Relaxed structures: Ag3PSe4

In Ag3PSe4, one P atom in 4 was replaced by Ru, Ir or Bi. All runs used one cell of 32 atoms, in which the atoms and the lattice relaxed.

Ru substituting for P in Ag3PSe4 (Pmn21), 1 in 4, spin-polarized, relaxed in r2SCAN:
32
Lattice="0 -7.293 -6.6734 0 7.3374 -6.7215 8.0094 -0.0222 6.6974" pbc="T T T"
Se 0 -0.471 -10.811
Ru 0 1.633 -9.83
Ag 1.543 -2.049 -9.479
Se 3.924 0.493 -7.558
Se 0 -5.859 -7.498
Se 0 1.366 -7.523
Se 2.17 4.715 -7.158
Se 2.229 -2.652 -7.006
Ag 0 -1.179 -6.981
Ag 0 6.214 -6.807
P 4.041 -1.459 -6.459
Ag 2.45 -5.271 -6.271
Ag 5.56 2.044 -6.295
Ag 2.293 2.062 -6.244
Se 3.829 5.99 -4.256
Se 4.181 -1.325 -4.232
Se 0 -0.568 -4.049
Se 1.935 -4.619 -3.78
Se 6.074 2.697 -3.804
Ag 4.083 -6.089 -3.712
Se 6.249 -4.678 -3.707
Ag 3.927 1.227 -3.736
Se 1.76 2.637 -3.731
P 0 1.417 -3.05
Ag 1.91 -2.029 -2.992
Ag 6.1 5.286 -3.016
Ag 6.467 -2.071 -2.782
Se 4.085 0.47 -0.861
Se 5.839 4.693 -0.461
Se 5.781 -2.674 -0.309
P 3.968 -1.481 0.238
Ag 5.716 2.039 0.453

Ru substituting for P in Ag3PSe4 (Pmn21), 1 in 4, spin-polarized, relaxed in PBEsol:
32
Lattice="0 -7.206 -6.535 0 7.2586 -6.5917 7.8894 -0.0263 6.5634" pbc="T T T"
Se 0 -0.438 -10.561
Ru 0 1.674 -9.619
Ag 1.507 -2.04 -9.275
Se 3.842 0.501 -7.484
Se 0 -5.776 -7.267
Se 0 1.328 -7.326
Se 2.089 4.653 -7.013
Ag 0 -1.199 -6.852
Se 2.176 -2.659 -6.839
Ag 0 6.168 -6.635
P 3.987 -1.436 -6.322
Ag 2.459 -5.227 -6.162
Ag 5.43 2.005 -6.191
Ag 2.282 2.058 -6.145
Se 4.15 -1.287 -4.077
Se 3.74 5.945 -4.105
Se 0 -0.609 -4.004
Ag 4.031 -5.998 -3.691
Se 1.932 -4.535 -3.718
Ag 3.858 1.234 -3.72
Se 1.745 2.629 -3.663
Se 5.958 2.697 -3.746
Se 6.144 -4.604 -3.635
P 0 1.375 -2.975
Ag 5.99 5.229 -2.965
Ag 1.899 -2.004 -2.937
Ag 6.383 -2.066 -2.712
Se 4.047 0.475 -0.92
Se 5.8 4.627 -0.45
Se 5.713 -2.685 -0.276
P 3.902 -1.462 0.241
Ag 5.608 2.031 0.418

Ir substituting for P in Ag3PSe4 (Pmn21), 1 in 4, relaxed in r2SCAN:
32
Lattice="0 -7.3026 -6.7052 0 7.2942 -6.6952 8.0349 0.0042 6.7002" pbc="T T T"
Se 0 -0.491 -10.803
Ir 0 1.634 -9.785
Ag 1.574 -2.073 -9.521
Se 3.944 0.475 -7.568
Se 0 -5.863 -7.525
Se 0 1.321 -7.474
Se 2.178 4.689 -7.125
Se 2.245 -2.681 -7.05
Ag 0 -1.247 -7.01
Ag 0 6.18 -6.785
P 4.043 -1.477 -6.472
Ag 2.454 -5.305 -6.268
Ag 5.581 1.993 -6.263
Ag 2.309 2.04 -6.246
Se 4.152 -1.358 -4.246
Se 3.883 5.94 -4.241
Se 0 -0.567 -4.058
Ag 4.119 -6.109 -3.751
Se 1.96 -4.629 -3.791
Se 6.075 2.669 -3.786
Se 6.271 -4.673 -3.734
Ag 3.916 1.189 -3.746
Se 1.764 2.625 -3.729
Ag 1.883 -2.044 -2.985
P 0 1.411 -3.044
Ag 6.152 5.255 -2.98
Ag 6.461 -2.068 -2.821
Se 4.091 0.479 -0.868
Se 5.857 4.694 -0.425
Se 5.79 -2.677 -0.35
P 3.992 -1.472 0.228
Ag 5.725 2.044 0.454

Ir substituting for P in Ag3PSe4 (Pmn21), 1 in 4, relaxed in PBEsol:
32
Lattice="0 -7.205 -6.5764 0 7.2031 -6.5737 7.9222 0.0009 6.5751" pbc="T T T"
Se 0 -0.459 -10.578
Ir 0 1.673 -9.576
Ag 1.526 -2.063 -9.327
Se 3.856 0.486 -7.496
Se 0 -5.767 -7.309
Se 0 1.277 -7.28
Se 2.103 4.625 -7.002
Se 2.192 -2.685 -6.895
Ag 0 -1.261 -6.879
Ag 0 6.123 -6.627
P 3.989 -1.451 -6.344
Ag 2.466 -5.249 -6.172
Ag 5.457 1.955 -6.171
Ag 2.296 2.045 -6.149
Se 4.131 -1.328 -4.1
Se 3.791 5.876 -4.099
Se 0 -0.612 -4.018
Ag 4.068 -6.014 -3.727
Se 6.169 -4.595 -3.663
Se 1.961 -4.546 -3.735
Ag 3.854 1.19 -3.725
Se 1.754 2.609 -3.662
Se 5.962 2.658 -3.734
P 0 1.365 -2.971
Ag 1.881 -2.02 -2.948
Ag 6.041 5.184 -2.947
Ag 6.396 -2.062 -2.752
Se 4.066 0.487 -0.921
Se 5.819 4.626 -0.427
Se 5.731 -2.684 -0.319
P 3.933 -1.45 0.231
Ag 5.626 2.046 0.426

Bi substituting for P in Ag3PSe4 (Pmn21), 1 in 4, relaxed in r2SCAN:
32
Lattice="0 -7.2256 -6.8625 0 7.2405 -6.8758 8.1312 -0.0075 6.8691" pbc="T T T"
Se 0 -1.023 -11.438
Bi 0 1.317 -10.16
Ag 1.979 -2.033 -10.105
Se 0 -6.151 -7.751
Se 2.091 -2.216 -7.491
Se 4.199 0.73 -7.518
Se 0 1.882 -7.533
Se 2.461 4.523 -7.3
Ag 0 5.624 -7.241
Ag 0 -0.635 -6.796
Ag 1.936 -4.738 -6.651
P 4.014 -1.321 -6.69
Ag 2.252 1.834 -6.185
Se 3.887 -1.422 -4.459
Se 4.245 5.811 -4.466
Se 2.129 -4.563 -4.061
Se 0 -0.666 -4.085
Se 6.002 2.67 -4.067
Se 6.282 -4.783 -3.694
Se 1.849 2.45 -3.7
Ag 4.007 -6.27 -3.366
Ag 4.124 0.963 -3.373
Ag 6.152 -2.04 -3.236
P 0 1.356 -3.102
Ag 1.672 -2.183 -2.838
Ag 6.459 5.05 -2.844
Se 6.04 -2.224 -0.622
Se 3.933 0.722 -0.648
Se 5.67 4.516 -0.431
Ag 6.195 -4.746 0.218
P 4.117 -1.328 0.179
Ag 5.879 1.826 0.684

Bi substituting for P in Ag3PSe4 (Pmn21), 1 in 4, relaxed in PBEsol:
32
Lattice="0 -7.0375 -6.8138 0 6.9988 -6.7709 8.0365 0.0193 6.7924" pbc="T T T"
Se 0 -1.209 -11.45
Bi 0 1.109 -10.048
Se 0 -6.092 -7.626
Se 1.968 -2.091 -7.457
Se 0 2.084 -7.456
Se 4.122 0.825 -7.405
Se 2.502 4.308 -7.222
Ag 0 5.25 -7.193
Ag 0 -0.434 -6.71
Ag 1.831 -4.568 -6.62
P 3.929 -1.251 -6.632
Ag 2.117 1.712 -6.056
Se 3.784 -1.435 -4.385
Se 4.252 5.583 -4.363
Se 2.115 -4.473 -4.077
Se 0 -0.709 -4.064
Se 5.921 2.545 -4.055
Se 6.147 -4.667 -3.621
Se 1.889 2.351 -3.599
Ag 3.904 -6.157 -3.279
Ag 6.047 -1.964 -3.25
Ag 4.132 0.861 -3.258
Ag 1.99 5.055 -3.229
P 0 1.3 -3.023
Ag 1.619 -2.203 -2.802
Ag 6.418 4.815 -2.781
Se 6.069 -2.072 -0.665
Se 3.914 0.844 -0.612
Se 5.534 4.327 -0.43
Ag 6.205 -4.549 0.173
P 4.107 -1.232 0.161
Ag 5.92 1.731 0.736
